Relaxed structures: RuNi3Cu2

Films of RuNi3Cu2 with (11-20) faces were cut to different thicknesses. Each has the bulk's composition, and bare surfaces. The in-plane lattice was held at the bulk's, and all atoms relaxed.

RuNi3Cu2 (P3m1), spin-polarized, relaxed in r2SCAN (doubtful):
{"group": "P3m1", "cell": {"a": 2.545, "c": 12.312}, "sites": [["Cu", "1b", "1/3", "2/3", 0.5066], ["Cu", "1c", "2/3", "1/3", 0.6736], ["Ni", "1a", 0, 0, 0.8383], ["Ni", "1b", "1/3", "2/3", 0.9964], ["Ni", "1c", "2/3", "1/3", 0.1579], ["Ru", "1a", 0, 0, 0.3272]]}

The (11-20) surface of RuNi3Cu2 (P3m1), 3.8 Å film, spin-polarized, relaxed in PBEsol:
18
Lattice="12.2411 0 0 0 4.3878 0 0 0 15.5333" pbc="T T F"
Cu 6.081 2.22 6.544
Cu 4 0.695 6.56
Ni 10.28 0.74 6.616
Ni 0.025 2.178 6.647
Ni 1.982 3.607 6.649
Ru 8.212 3.71 6.579
Ni 0.027 0.001 7.767
Cu 6.027 0.049 7.767
Ni 2.012 1.413 7.767
Ru 8.26 1.51 7.767
Cu 4.035 2.874 7.767
Ni 10.284 2.953 7.767
Ni 10.28 0.74 8.918
Ni 0.025 2.178 8.886
Ni 1.982 3.607 8.884
Cu 4 0.695 8.973
Cu 6.081 2.22 8.989
Ru 8.212 3.71 8.955

The (11-20) surface of RuNi3Cu2 (P3m1), 3.8 Å film, spin-polarized, relaxed in r2SCAN (doubtful):
18
Lattice="12.3129 0 0 0 4.4078 0 0 0 15.5333" pbc="T T F"
Cu 6.087 2.197 6.549
Cu 4.011 0.717 6.561
Ni 10.371 0.752 6.62
Ni 0.043 2.21 6.637
Ni 2.014 3.637 6.644
Ru 8.247 3.699 6.562
Ni 0.06 0.023 7.767
Cu 6.043 0.017 7.767
Ni 1.988 1.44 7.767
Ru 8.286 1.477 7.767
Cu 4.058 2.895 7.767
Ni 10.365 2.988 7.767
Ni 10.371 0.752 8.913
Ni 0.043 2.21 8.896
Ni 2.014 3.637 8.889
Cu 4.011 0.717 8.973
Cu 6.087 2.197 8.984
Ru 8.247 3.699 8.971

The (11-20) surface of RuNi3Cu2 (P3m1), 5.1 Å film, spin-polarized, relaxed in PBEsol:
24
Lattice="12.2411 0 0 0 4.3878 0 0 0 16.8" pbc="T T F"
Cu 3.998 0.692 6.601
Ni 10.29 0.759 6.638
Cu 6.068 2.211 6.559
Ru 8.261 3.709 6.572
Ni 0.024 2.189 6.697
Ni 1.978 3.62 6.697
Ni 0.024 0.015 7.747
Cu 6.051 0.017 7.706
Ru 8.211 1.487 7.661
Cu 4.028 2.874 7.722
Ni 10.274 2.946 7.731
Ni 1.998 1.419 7.753
Ni 1.998 3.613 9.047
Cu 4.028 0.68 9.078
Ni 10.274 0.752 9.069
Ni 0.024 2.209 9.053
Cu 6.051 2.211 9.094
Ru 8.211 3.681 9.139
Ni 1.978 1.426 10.103
Ni 0.024 4.383 10.103
Cu 6.068 0.017 10.241
Ru 8.261 1.515 10.228
Cu 3.998 2.886 10.199
Ni 10.29 2.953 10.162

The (11-20) surface of RuNi3Cu2 (P3m1), 5.1 Å film, spin-polarized, relaxed in r2SCAN (doubtful):
24
Lattice="12.3129 0 0 0 4.4078 0 0 0 16.8" pbc="T T F"
Ru 8.284 3.689 6.547
Cu 4.018 0.708 6.602
Cu 6.065 2.207 6.556
Ni 10.385 0.758 6.677
Ni 0.032 2.2 6.669
Ni 2.003 3.651 6.68
Ru 8.238 1.482 7.615
Cu 6.075 0.003 7.693
Cu 4.048 2.895 7.719
Ni 10.351 2.981 7.708
Ni 0.05 0.022 7.771
Ni 2.014 1.443 7.761
Ni 0.05 2.226 9.029
Ni 2.014 3.647 9.039
Cu 4.048 0.691 9.081
Ni 10.351 0.777 9.092
Cu 6.075 2.207 9.107
Ru 8.238 3.686 9.185
Ni 2.003 1.447 10.12
Ni 10.385 2.962 10.123
Ni 0.032 4.403 10.131
Cu 6.065 0.003 10.244
Cu 4.018 2.912 10.198
Ru 8.284 1.485 10.253

The (11-20) surface of RuNi3Cu2 (P3m1), 6.3 Å film, spin-polarized, relaxed in PBEsol:
30
Lattice="12.2411 0 0 0 4.3878 0 0 0 18.0667" pbc="T T F"
Cu 6.049 2.21 6.535
Ru 8.244 3.693 6.548
Cu 3.984 0.701 6.591
Ni 10.326 0.742 6.659
Ni 0.037 2.187 6.707
Ni 1.973 3.625 6.713
Ru 8.226 1.493 7.619
Cu 6.045 0.018 7.709
Cu 4.026 2.883 7.741
Ni 10.278 2.949 7.749
Ni 0.032 0.009 7.788
Ni 2.004 1.435 7.78
Cu 4.027 0.69 9.033
Ni 10.256 0.758 9.033
Ni 0.018 2.198 9.033
Cu 6.064 2.197 9.033
Ni 2.006 3.627 9.033
Ru 8.193 3.68 9.033
Ni 0.032 0.009 10.279
Ni 2.004 1.435 10.287
Cu 4.026 2.883 10.326
Ni 10.278 2.949 10.317
Cu 6.045 0.018 10.357
Ru 8.226 1.493 10.447
Ni 10.326 0.742 11.408
Ni 0.037 2.187 11.36
Ni 1.973 3.625 11.354
Cu 3.984 0.701 11.476
Cu 6.049 2.21 11.531
Ru 8.244 3.693 11.518

The (11-20) surface of RuNi3Cu2 (P3m1), 6.3 Å film, spin-polarized, relaxed in r2SCAN (doubtful):
30
Lattice="12.3129 0 0 0 4.4078 0 0 0 18.0667" pbc="T T F"
Cu 6.08 2.208 6.549
Ru 8.289 3.685 6.507
Cu 3.999 0.718 6.591
Ni 10.391 0.742 6.663
Ni 0.035 2.197 6.677
Ni 1.981 3.646 6.695
Ru 8.286 1.479 7.64
Cu 6.074 0.01 7.692
Cu 4.045 2.906 7.738
Ni 10.358 2.975 7.74
Ni 0.052 0.024 7.786
Ni 2.001 1.45 7.782
Cu 4.052 0.703 9.033
Ni 10.333 0.751 9.033
Ni 0.017 2.219 9.033
Cu 6.083 2.198 9.033
Ni 2.024 3.657 9.033
Ru 8.22 3.696 9.033
Ni 0.052 0.024 10.281
Ni 2.001 1.45 10.285
Cu 4.045 2.906 10.329
Ni 10.358 2.975 10.326
Cu 6.074 0.01 10.375
Ru 8.286 1.479 10.426
Ni 10.391 0.742 11.404
Ni 0.035 2.197 11.39
Ni 1.981 3.646 11.371
Cu 3.999 0.718 11.475
Cu 6.08 2.208 11.518
Ru 8.289 3.685 11.56

The (11-20) surface of RuNi3Cu2 (P3m1), 7.6 Å film, spin-polarized, relaxed in PBEsol:
36
Lattice="12.2411 0 0 0 4.3878 0 0 0 19.3333" pbc="T T F"
Cu 6.039 2.22 6.529
Ru 8.27 3.69 6.545
Cu 3.976 0.706 6.61
Ni 10.332 0.729 6.653
Ni 0.032 2.179 6.739
Ni 1.959 3.627 6.74
Ru 8.218 1.492 7.569
Cu 6.053 0.021 7.695
Cu 4.02 2.887 7.746
Ni 0.03 0.008 7.833
Ni 2.001 1.431 7.825
Ni 10.278 2.936 7.782
Ni 10.26 0.761 9.036
Cu 6.061 2.201 9.028
Cu 4.036 0.691 9.055
Ni 0.019 2.206 9.067
Ni 2.013 3.63 9.064
Ru 8.213 3.687 9.066
Ni 0.019 0.012 10.267
Cu 6.061 0.007 10.306
Ni 2.013 1.436 10.269
Ru 8.213 1.493 10.268
Cu 4.036 2.885 10.279
Ni 10.26 2.955 10.297
Ni 0.03 2.202 11.5
Ni 2.001 3.625 11.508
Cu 4.02 0.693 11.587
Ni 10.278 0.742 11.551
Cu 6.053 2.214 11.639
Ru 8.218 3.686 11.764
Ni 1.959 1.433 12.593
Ni 0.032 4.373 12.594
Cu 3.976 2.9 12.723
Ni 10.332 2.923 12.68
Cu 6.039 0.026 12.805
Ru 8.27 1.496 12.788

The (11-20) surface of RuNi3Cu2 (P3m1), 7.6 Å film, spin-polarized, relaxed in r2SCAN (doubtful):
36
Lattice="12.3129 0 0 0 4.4078 0 0 0 19.3333" pbc="T T F"
Ru 8.315 3.689 6.462
Cu 4 0.72 6.603
Cu 6.063 2.207 6.552
Ni 10.399 0.76 6.687
Ni 0.033 2.202 6.715
Ni 1.985 3.646 6.737
Ru 8.24 1.482 7.636
Cu 6.081 0.003 7.675
Cu 4.043 2.904 7.749
Ni 0.051 0.015 7.814
Ni 2.004 1.435 7.812
Ni 10.351 2.988 7.765
Cu 4.051 0.698 9.047
Ni 10.345 0.747 9.039
Cu 6.077 2.207 9.049
Ru 8.256 3.7 9.026
Ni 0.028 2.211 9.051
Ni 2.024 3.648 9.062
Ni 0.028 0.007 10.282
Cu 6.077 0.003 10.284
Ni 2.024 1.444 10.271
Ru 8.256 1.496 10.307
Cu 4.051 2.902 10.287
Ni 10.345 2.951 10.295
Ni 0.051 2.219 11.52
Ni 2.004 3.639 11.522
Cu 4.043 0.701 11.584
Ni 10.351 0.784 11.568
Cu 6.081 2.206 11.658
Ru 8.24 3.686 11.697
Ni 1.985 1.442 12.597
Ni 10.399 2.964 12.646
Ni 0.033 4.406 12.618
Cu 4 2.924 12.73
Cu 6.063 0.003 12.781
Ru 8.315 1.485 12.871
